Monoclinic AgP2SbSe6 from first principles

This crystal was derived from AgP2VSe6 (C2) by replacing V by Sb.

How was it computed?
VASP relaxed the cell in PBE+D3(BJ), with PBE PAW potentials (P, Se, Ag, Sb), a 500 eV cutoff, Gaussian smearing of 0.1 eV.

Computing times, on virtual CPUs of a shared server
Method | k-points | One run
PBE+D3(BJ) (VASP) | 6×6×5 | 3 min on 2 CPUs
One run is the wall time to compute the 10-atom cell from scratch, at fixed geometry with those k-points, plus any analysis of its bands, orbitals and charges, which differs between methods.

The formation energy's elemental references include orthorhombic P.

What does the calculation predict?
Method | Band gap (eV) | Formation energy (eV/atom) | Volume per atom (Å³)
PBE+D3(BJ) | 0.88 | −0.120 | 25.00

In PBE+D3(BJ) the gap is nearly direct; the valence edge is mainly Se p.

Where are the atoms?
Monoclinic, C2 (No. 5), with a = 6.524 Å, b = 11.477 Å, c = 6.996 Å, β = 107.4°
P 4c (0.052, 0.0042, 0.170)
Sb 2a (0, 0.6721, 0)
Se 4c (0.252, 0.3474, 0.725), 4c (0.242, 0.1641, 0.272), 4c (0.244, 0.0007, 0.739)
Ag 2a (0, 0.3284, 0)

Ag has 6 Se at 2.81 to 2.89 Å; Sb has 6 Se at 2.86 to 2.91 Å.